Relaxed structures: Hf3Zr4VN8

One point defect at a time was put into Hf3Zr4VN8: N vacancy (next to 3 Hf and 3 Zr); Zr vacancy (site 2 of 2); V-on-Zr antisite (site 2 of 2). The perfect cell has 32 atoms. Its lattice was held, and the atoms relaxed.

Hf3Zr4VN8 (R-3m), spin-polarized, relaxed in r2SCAN:
{"group": "R-3m", "cell": {"a": 6.392, "c": 15.749}, "sites": [["Hf", "9e", 0, 0.5, 0], ["N", "6c", 0, 0, 0.2534], ["N", "18h", 0.0004, 0.5002, 0.253], ["V", "3a", 0, 0, 0], ["Zr", "3b", 0, 0, 0.5], ["Zr", "9d", 0, 0.5, 0.5]]}

Hf3Zr4VN8 (R-3m), spin-polarized, relaxed in PBEsol:
{"group": "R-3m", "cell": {"a": 6.343, "c": 15.59}, "sites": [["Hf", "9e", 0, 0.5, 0], ["N", "6c", 0, 0, 0.2526], ["N", "18h", 0.0024, 0.5012, 0.747], ["V", "3a", 0, 0, 0], ["Zr", "3b", 0, 0, 0.5], ["Zr", "9d", 0, 0.5, 0.5]]}

A neutral N vacancy (next to 3 Hf and 3 Zr) in Hf3Zr4VN8 (R-3m), 32-atom cell, spin-polarized, relaxed in r2SCAN:
{"group": "R3m", "cell": {"a": 6.392, "c": 31.498}, "sites": [["Hf", "9b", 0.0057, 0.5029, 0.5007], ["Hf", "9b", 0.1672, 0.3343, 0.3339], ["N", "3a", 0, 0, 0.3733], ["N", "3a", 0, 0, 0.6266], ["N", "3a", 0, 0, 0.8729], ["N", "9b", 0.0002, 0.5001, 0.8737], ["N", "9b", 0.0004, 0.5002, 0.1267], ["N", "9b", 0.0017, 0.5009, 0.3733], ["N", "9b", 0.1677, 0.3355, 0.9596], ["V", "3a", 0, 0, 0.5003], ["V", "3a", 0, 0, 0.9996], ["Zr", "3a", 0, 0, 0.2495], ["Zr", "3a", 0, 0, 0.7506], ["Zr", "9b", 0.0007, 0.5003, 0.2493], ["Zr", "9b", 0.1693, 0.3385, 0.083]]}

A neutral N vacancy (next to 3 Hf and 3 Zr) in Hf3Zr4VN8 (R-3m), 32-atom cell, spin-polarized, relaxed in PBEsol:
{"group": "R3m", "cell": {"a": 6.343, "c": 31.18}, "sites": [["Hf", "9b", 0.0007, 0.5004, 0.9995], ["Hf", "9b", 0.1697, 0.3394, 0.8327], ["N", "3a", 0, 0, 0.1268], ["N", "3a", 0, 0, 0.3738], ["N", "3a", 0, 0, 0.6262], ["N", "9b", 0.0013, 0.5006, 0.1265], ["N", "9b", 0.0018, 0.5009, 0.6265], ["N", "9b", 0.1671, 0.3342, 0.7071], ["N", "9b", 0.168, 0.3361, 0.2066], ["V", "3a", 0, 0, 0.0004], ["V", "3a", 0, 0, 0.4991], ["Zr", "3a", 0, 0, 0.2495], ["Zr", "3a", 0, 0, 0.7504], ["Zr", "9b", 0.0064, 0.5032, 0.2506], ["Zr", "9b", 0.1669, 0.3338, 0.0839]]}

A neutral Zr vacancy (site 2 of 2) in Hf3Zr4VN8 (R-3m), 32-atom cell, spin-polarized, relaxed in r2SCAN:
{"group": "R-3m", "cell": {"a": 6.392, "c": 31.498}, "sites": [["Hf", "18h", 0.0068, 0.5034, 0.7475], ["N", "6c", 0, 0, 0.1229], ["N", "6c", 0, 0, 0.3759], ["N", "18h", 0.006, 0.503, 0.1241], ["N", "18h", 0.0138, 0.5069, 0.3781], ["V", "6c", 0, 0, 0.2466], ["Zr", "3b", 0, 0, 0.5], ["Zr", "9d", 0, 0.5, 0.5], ["Zr", "9e", 0, 0.5, 0]]}

A neutral Zr vacancy (site 2 of 2) in Hf3Zr4VN8 (R-3m), 32-atom cell, spin-polarized, relaxed in PBEsol:
{"group": "R-3m", "cell": {"a": 6.343, "c": 31.18}, "sites": [["Hf", "18h", 0.0057, 0.5028, 0.2479], ["N", "6c", 0, 0, 0.1243], ["N", "6c", 0, 0, 0.3768], ["N", "18h", 0.0016, 0.5008, 0.6235], ["N", "18h", 0.0176, 0.5088, 0.8782], ["V", "6c", 0, 0, 0.2541], ["Zr", "3a", 0, 0, 0], ["Zr", "9d", 0, 0.5, 0.5], ["Zr", "9e", 0, 0.5, 0]]}

A neutral V-on-Zr antisite (site 2 of 2) in Hf3Zr4VN8 (R-3m), 32-atom cell, spin-polarized, relaxed in r2SCAN:
{"group": "R-3m", "cell": {"a": 6.392, "c": 31.498}, "sites": [["Hf", "18h", 0.0031, 0.5015, 0.2489], ["N", "6c", 0, 0, 0.1237], ["N", "6c", 0, 0, 0.377], ["N", "18h", 0.0022, 0.5011, 0.1243], ["N", "18h", 0.003, 0.5015, 0.6234], ["V", "3b", 0, 0, 0.5], ["V", "6c", 0, 0, 0.2525], ["Zr", "3a", 0, 0, 0], ["Zr", "9d", 0, 0.5, 0.5], ["Zr", "9e", 0, 0.5, 0]]}

A neutral V-on-Zr antisite (site 2 of 2) in Hf3Zr4VN8 (R-3m), 32-atom cell, spin-polarized, relaxed in PBEsol:
{"group": "R-3m", "cell": {"a": 6.343, "c": 31.18}, "sites": [["Hf", "18h", 0.0038, 0.5019, 0.7487], ["N", "6c", 0, 0, 0.1234], ["N", "6c", 0, 0, 0.3759], ["N", "18h", 0.0004, 0.5002, 0.1233], ["N", "18h", 0.0011, 0.5005, 0.6245], ["V", "3a", 0, 0, 0], ["V", "6c", 0, 0, 0.2462], ["Zr", "3b", 0, 0, 0.5], ["Zr", "9d", 0, 0.5, 0.5], ["Zr", "9e", 0, 0.5, 0]]}
